Tetragonal Ag3CuY4Te8 from first principles

This crystal was built from Ag3CuIn4Te8 (P-4) by replacing In by Y.

Method
The geometry is from r2SCAN (VASP, 500 eV cutoff) under symmetry constraints. Single-point runs followed with the hybrid HSE06 (VASP). Values from PBEsol (VASP) follow a separate relaxation.

Computing times, on virtual CPUs of a shared AMD EPYC server
Method | k-points | One run
r2SCAN (VASP) | 4×4×2 | not given
r2SCAN (GPAW) | 4×4×2 | 23 min on 8 CPUs
PBEsol (VASP) | 4×4×2 | not given
B1WC (VASP) | 2×2×1 | not given
HSE06 (VASP) | 2×2×1 | not given
One run is the wall time to compute the 16-atom cell from scratch, at fixed geometry with those k-points, plus any analysis of its bands, orbitals and charges, which differs between methods.

Spin-orbit coupling is left out of the properties listed below, though the crystal holds Te.

Structure
The crystal is tetragonal (P-4). Its primitive cell in POSCAR format:
Ag3CuY4Te8
1.0
6.535 0 0
0 6.535 0
0 0 13.5126
Cu Ag Y Te
1 3 4 8
Direct
0.5 0.5 0.5
0 0 0
0 0.5 0.2604
0.5 0 0.7396
0 0 0.5
0.5 0.5 0
0 0.5 0.7468
0.5 0 0.2532
0.2305 0.2525 0.1281
0.2525 0.7695 0.8719
0.7695 0.7475 0.1281
0.7475 0.2305 0.8719
0.2662 0.7236 0.3842
0.7236 0.7338 0.6158
0.7338 0.2764 0.3842
0.2764 0.2662 0.6158

Y has 4 Te at 2.95 to 2.96 Å; Cu has 4 Te at 2.63 Å; Ag has 4 Te at 2.82 to 2.84 Å.

Stability
At 0 K, the machine-learned potential PET-OMat-S+D3(BJ) finds a vibration that is very soft or unstable.

Properties
Band gap (eV): r2SCAN gives 1.69, HSE06 gives 2.31, PBEsol gives 1.40
Formation energy (eV/atom): r2SCAN gives −0.894, PBEsol gives −0.658
Volume per atom (Å³): r2SCAN gives 36.07, PBEsol gives 34.61
Harmonic-mean electron mass (m_e): r2SCAN gives 1.055, PBEsol gives 1.111

In r2SCAN the gap is indirect; the valence edge is mainly Cu d and Te p; the conduction edge is mainly Y d.